Relaxed structures: HgZn4S2Se3

In HgZn4S2Se3, every Hg atom was replaced by Be, Mg or Pb. Each began in the structure of HgZn4S2Se3, and the atoms and the lattice relaxed within its symmetry.

HgZn4S2Se3 (R3m), relaxed in SG4 (VASP):
{"group": "R3m", "cell": {"a": 3.975, "c": 48.867}, "sites": [["Hg", "3a", 0, 0, 0.5982], ["S", "3a", 0, 0, 0.2439], ["S", "3a", 0, 0, 0.8496], ["Se", "3a", 0, 0, 0.0518], ["Se", "3a", 0, 0, 0.4518], ["Se", "3a", 0, 0, 0.6518], ["Zn", "3a", 0, 0, 0.0019], ["Zn", "3a", 0, 0, 0.1966], ["Zn", "3a", 0, 0, 0.4021], ["Zn", "3a", 0, 0, 0.8022]]}

HgZn4S2Se3 (R3m), relaxed in r2SCAN+rVV10 (our DFT code):
{"group": "R3m", "cell": {"a": 3.977, "c": 48.988}, "sites": [["Hg", "3a", 0, 0, 0.4015], ["S", "3a", 0, 0, 0.1506], ["S", "3a", 0, 0, 0.7562], ["Se", "3a", 0, 0, 0.348], ["Se", "3a", 0, 0, 0.5483], ["Se", "3a", 0, 0, 0.9482], ["Zn", "3a", 0, 0, 0.1979], ["Zn", "3a", 0, 0, 0.5979], ["Zn", "3a", 0, 0, 0.8034], ["Zn", "3a", 0, 0, 0.9979]]}

HgZn4S2Se3 (R3m), relaxed in HISS (our DFT code):
{"group": "R3m", "cell": {"a": 3.993, "c": 49.026}, "sites": [["Hg", "3a", 0, 0, 0.4019], ["S", "3a", 0, 0, 0.1503], ["S", "3a", 0, 0, 0.7555], ["Se", "3a", 0, 0, 0.3485], ["Se", "3a", 0, 0, 0.5482], ["Se", "3a", 0, 0, 0.9484], ["Zn", "3a", 0, 0, 0.1978], ["Zn", "3a", 0, 0, 0.5981], ["Zn", "3a", 0, 0, 0.803], ["Zn", "3a", 0, 0, 0.9983]]}

HgZn4S2Se3 (R3m), relaxed in LDA (CP2K):
{"group": "R3m", "cell": {"a": 3.94, "c": 48.446}, "sites": [["Hg", "3a", 0, 0, 0.4018], ["S", "3a", 0, 0, 0.1504], ["S", "3a", 0, 0, 0.7561], ["Se", "3a", 0, 0, 0.3482], ["Se", "3a", 0, 0, 0.5482], ["Se", "3a", 0, 0, 0.9482], ["Zn", "3a", 0, 0, 0.1978], ["Zn", "3a", 0, 0, 0.5979], ["Zn", "3a", 0, 0, 0.8034], ["Zn", "3a", 0, 0, 0.9981]]}

BeZn4S2Se3 (R3m), relaxed in PBEsol (our DFT code):
{"group": "R3m", "cell": {"a": 3.836, "c": 47.227}, "sites": [["Be", "3a", 0, 0, 0.5972], ["S", "3a", 0, 0, 0.2519], ["S", "3a", 0, 0, 0.8533], ["Se", "3a", 0, 0, 0.0478], ["Se", "3a", 0, 0, 0.4517], ["Se", "3a", 0, 0, 0.644], ["Zn", "3a", 0, 0, 0.2027], ["Zn", "3a", 0, 0, 0.4005], ["Zn", "3a", 0, 0, 0.8045], ["Zn", "3a", 0, 0, 0.9966]]}

BeZn4S2Se3 (R3m), relaxed in r2SCAN (our DFT code):
{"group": "R3m", "cell": {"a": 3.86, "c": 47.495}, "sites": [["Be", "3a", 0, 0, 0.5975], ["S", "3a", 0, 0, 0.2518], ["S", "3a", 0, 0, 0.8532], ["Se", "3a", 0, 0, 0.0478], ["Se", "3a", 0, 0, 0.4517], ["Se", "3a", 0, 0, 0.6442], ["Zn", "3a", 0, 0, 0.2026], ["Zn", "3a", 0, 0, 0.4004], ["Zn", "3a", 0, 0, 0.8043], ["Zn", "3a", 0, 0, 0.9966]]}

BeZn4S2Se3 (R3m), relaxed in SG4 (VASP):
{"group": "R3m", "cell": {"a": 3.834, "c": 47.261}, "sites": [["Be", "3a", 0, 0, 0.5971], ["S", "3a", 0, 0, 0.252], ["S", "3a", 0, 0, 0.8534], ["Se", "3a", 0, 0, 0.0477], ["Se", "3a", 0, 0, 0.4517], ["Se", "3a", 0, 0, 0.6438], ["Zn", "3a", 0, 0, 0.2028], ["Zn", "3a", 0, 0, 0.4005], ["Zn", "3a", 0, 0, 0.8046], ["Zn", "3a", 0, 0, 0.9965]]}

BeZn4S2Se3 (R3m), relaxed in r2SCAN+rVV10 (our DFT code):
{"group": "R3m", "cell": {"a": 3.844, "c": 47.332}, "sites": [["Be", "3a", 0, 0, 0.5974], ["S", "3a", 0, 0, 0.2518], ["S", "3a", 0, 0, 0.8532], ["Se", "3a", 0, 0, 0.0478], ["Se", "3a", 0, 0, 0.4516], ["Se", "3a", 0, 0, 0.6442], ["Zn", "3a", 0, 0, 0.2026], ["Zn", "3a", 0, 0, 0.4005], ["Zn", "3a", 0, 0, 0.8043], ["Zn", "3a", 0, 0, 0.9967]]}

MgZn4S2Se3 (R3m), relaxed in HSE06 (our DFT code):
{"group": "R3m", "cell": {"a": 3.988, "c": 48.873}, "sites": [["Mg", "3a", 0, 0, 0.5966], ["S", "3a", 0, 0, 0.2469], ["S", "3a", 0, 0, 0.8508], ["Se", "3a", 0, 0, 0.0509], ["Se", "3a", 0, 0, 0.452], ["Se", "3a", 0, 0, 0.6495], ["Zn", "3a", 0, 0, 0.0005], ["Zn", "3a", 0, 0, 0.1987], ["Zn", "3a", 0, 0, 0.4015], ["Zn", "3a", 0, 0, 0.8027]]}

MgZn4S2Se3 (R3m), relaxed in PBEsol (our DFT code):
{"group": "R3m", "cell": {"a": 3.946, "c": 48.42}, "sites": [["Mg", "3a", 0, 0, 0.5967], ["S", "3a", 0, 0, 0.2463], ["S", "3a", 0, 0, 0.8506], ["Se", "3a", 0, 0, 0.0511], ["Se", "3a", 0, 0, 0.452], ["Se", "3a", 0, 0, 0.6499], ["Zn", "3a", 0, 0, 0.0008], ["Zn", "3a", 0, 0, 0.1982], ["Zn", "3a", 0, 0, 0.4017], ["Zn", "3a", 0, 0, 0.8027]]}

MgZn4S2Se3 (R3m), relaxed in SG4 (VASP):
{"group": "R3m", "cell": {"a": 3.945, "c": 48.407}, "sites": [["Mg", "3a", 0, 0, 0.4034], ["S", "3a", 0, 0, 0.1493], ["S", "3a", 0, 0, 0.7536], ["Se", "3a", 0, 0, 0.3502], ["Se", "3a", 0, 0, 0.548], ["Se", "3a", 0, 0, 0.949], ["Zn", "3a", 0, 0, 0.1972], ["Zn", "3a", 0, 0, 0.5983], ["Zn", "3a", 0, 0, 0.8017], ["Zn", "3a", 0, 0, 0.9993]]}

MgZn4S2Se3 (R3m), relaxed in r2SCAN+rVV10 (our DFT code):
{"group": "R3m", "cell": {"a": 3.951, "c": 48.45}, "sites": [["Mg", "3a", 0, 0, 0.5967], ["S", "3a", 0, 0, 0.2465], ["S", "3a", 0, 0, 0.8507], ["Se", "3a", 0, 0, 0.051], ["Se", "3a", 0, 0, 0.4519], ["Se", "3a", 0, 0, 0.6498], ["Zn", "3a", 0, 0, 0.0007], ["Zn", "3a", 0, 0, 0.1984], ["Zn", "3a", 0, 0, 0.4016], ["Zn", "3a", 0, 0, 0.8027]]}

PbZn4S2Se3 (R3m), unstable to distortion according to a learned potential, relaxed in PBEsol (our DFT code):
{"group": "R3m", "cell": {"a": 3.967, "c": 51.955}, "sites": [["Pb", "3a", 0, 0, 0.4017], ["S", "3a", 0, 0, 0.1543], ["S", "3a", 0, 0, 0.7637], ["Se", "3a", 0, 0, 0.3412], ["Se", "3a", 0, 0, 0.5484], ["Se", "3a", 0, 0, 0.9444], ["Zn", "3a", 0, 0, 0.1996], ["Zn", "3a", 0, 0, 0.5959], ["Zn", "3a", 0, 0, 0.809], ["Zn", "3a", 0, 0, 0.9918]]}

PbZn4S2Se3 (R3m), unstable to distortion according to a learned potential, relaxed in r2SCAN (our DFT code):
{"group": "R3m", "cell": {"a": 3.991, "c": 52.356}, "sites": [["Pb", "3a", 0, 0, 0.4019], ["S", "3a", 0, 0, 0.1544], ["S", "3a", 0, 0, 0.7638], ["Se", "3a", 0, 0, 0.3409], ["Se", "3a", 0, 0, 0.5483], ["Se", "3a", 0, 0, 0.9442], ["Zn", "3a", 0, 0, 0.1997], ["Zn", "3a", 0, 0, 0.5959], ["Zn", "3a", 0, 0, 0.8091], ["Zn", "3a", 0, 0, 0.9917]]}

PbZn4S2Se3 (R3m), unstable to distortion according to a learned potential, relaxed in SG4 (VASP):
{"group": "R3m", "cell": {"a": 3.967, "c": 51.959}, "sites": [["Pb", "3a", 0, 0, 0.4018], ["S", "3a", 0, 0, 0.1542], ["S", "3a", 0, 0, 0.7637], ["Se", "3a", 0, 0, 0.3413], ["Se", "3a", 0, 0, 0.5483], ["Se", "3a", 0, 0, 0.9444], ["Zn", "3a", 0, 0, 0.1995], ["Zn", "3a", 0, 0, 0.5959], ["Zn", "3a", 0, 0, 0.8091], ["Zn", "3a", 0, 0, 0.9919]]}

PbZn4S2Se3 (R3m), unstable to distortion according to a learned potential, relaxed in r2SCAN+rVV10 (our DFT code):
{"group": "R3m", "cell": {"a": 3.97, "c": 52.144}, "sites": [["Pb", "3a", 0, 0, 0.4017], ["S", "3a", 0, 0, 0.1544], ["S", "3a", 0, 0, 0.7638], ["Se", "3a", 0, 0, 0.341], ["Se", "3a", 0, 0, 0.5484], ["Se", "3a", 0, 0, 0.9443], ["Zn", "3a", 0, 0, 0.1997], ["Zn", "3a", 0, 0, 0.5959], ["Zn", "3a", 0, 0, 0.8092], ["Zn", "3a", 0, 0, 0.9917]]}

PbZn4S2Se3 (R3m), unstable to distortion according to a learned potential, relaxed in HISS (our DFT code):
{"group": "R3m", "cell": {"a": 3.99, "c": 52.291}, "sites": [["Pb", "3a", 0, 0, 0.5978], ["S", "3a", 0, 0, 0.2366], ["S", "3a", 0, 0, 0.8457], ["Se", "3a", 0, 0, 0.0558], ["Se", "3a", 0, 0, 0.4517], ["Se", "3a", 0, 0, 0.6591], ["Zn", "3a", 0, 0, 0.0082], ["Zn", "3a", 0, 0, 0.1909], ["Zn", "3a", 0, 0, 0.404], ["Zn", "3a", 0, 0, 0.8002]]}

PbZn4S2Se3 (R3m), unstable to distortion according to a learned potential, relaxed in LDA (CP2K):
{"group": "R3m", "cell": {"a": 3.927, "c": 51.492}, "sites": [["Pb", "3a", 0, 0, 0.4018], ["S", "3a", 0, 0, 0.1542], ["S", "3a", 0, 0, 0.7636], ["Se", "3a", 0, 0, 0.3414], ["Se", "3a", 0, 0, 0.5483], ["Se", "3a", 0, 0, 0.9445], ["Zn", "3a", 0, 0, 0.1994], ["Zn", "3a", 0, 0, 0.5959], ["Zn", "3a", 0, 0, 0.8089], ["Zn", "3a", 0, 0, 0.992]]}

PbZn4S2Se3 (R3m), held on the lattice of HgZn4S2Se3, relaxed in HSE06 (our DFT code):
{"group": "R3m", "cell": {"a": 4.021, "c": 49.343}, "sites": [["Pb", "3a", 0, 0, 0.5984], ["S", "3a", 0, 0, 0.2371], ["S", "3a", 0, 0, 0.8465], ["Se", "3a", 0, 0, 0.0562], ["Se", "3a", 0, 0, 0.4523], ["Se", "3a", 0, 0, 0.6593], ["Zn", "3a", 0, 0, 0.0073], ["Zn", "3a", 0, 0, 0.1902], ["Zn", "3a", 0, 0, 0.4032], ["Zn", "3a", 0, 0, 0.7996]]}

PbZn4S2Se3 (R3m), held on the lattice of HgZn4S2Se3, relaxed in PBEsol (our DFT code):
{"group": "R3m", "cell": {"a": 3.973, "c": 48.831}, "sites": [["Pb", "3a", 0, 0, 0.4013], ["S", "3a", 0, 0, 0.1535], ["S", "3a", 0, 0, 0.7633], ["Se", "3a", 0, 0, 0.3405], ["Se", "3a", 0, 0, 0.5477], ["Se", "3a", 0, 0, 0.9438], ["Zn", "3a", 0, 0, 0.2003], ["Zn", "3a", 0, 0, 0.5968], ["Zn", "3a", 0, 0, 0.8101], ["Zn", "3a", 0, 0, 0.9927]]}

PbZn4S2Se3 (R3m), held on the lattice of HgZn4S2Se3, relaxed in r2SCAN (our DFT code):
{"group": "R3m", "cell": {"a": 3.997, "c": 49.189}, "sites": [["Pb", "3a", 0, 0, 0.4014], ["S", "3a", 0, 0, 0.1537], ["S", "3a", 0, 0, 0.7634], ["Se", "3a", 0, 0, 0.3403], ["Se", "3a", 0, 0, 0.5478], ["Se", "3a", 0, 0, 0.9437], ["Zn", "3a", 0, 0, 0.2004], ["Zn", "3a", 0, 0, 0.5967], ["Zn", "3a", 0, 0, 0.8101], ["Zn", "3a", 0, 0, 0.9925]]}

PbZn4S2Se3 (R3m), held on the lattice of HgZn4S2Se3, relaxed in SG4 (VASP):
{"group": "R3m", "cell": {"a": 3.975, "c": 48.868}, "sites": [["Pb", "3a", 0, 0, 0.5986], ["S", "3a", 0, 0, 0.2366], ["S", "3a", 0, 0, 0.8466], ["Se", "3a", 0, 0, 0.0563], ["Se", "3a", 0, 0, 0.4523], ["Se", "3a", 0, 0, 0.6594], ["Zn", "3a", 0, 0, 0.0074], ["Zn", "3a", 0, 0, 0.1897], ["Zn", "3a", 0, 0, 0.4033], ["Zn", "3a", 0, 0, 0.7998]]}

PbZn4S2Se3 (R3m), held on the lattice of HgZn4S2Se3, relaxed in r2SCAN+rVV10 (our DFT code):
{"group": "R3m", "cell": {"a": 3.977, "c": 48.988}, "sites": [["Pb", "3a", 0, 0, 0.4013], ["S", "3a", 0, 0, 0.1536], ["S", "3a", 0, 0, 0.7635], ["Se", "3a", 0, 0, 0.3403], ["Se", "3a", 0, 0, 0.5478], ["Se", "3a", 0, 0, 0.9437], ["Zn", "3a", 0, 0, 0.2004], ["Zn", "3a", 0, 0, 0.5967], ["Zn", "3a", 0, 0, 0.8102], ["Zn", "3a", 0, 0, 0.9925]]}
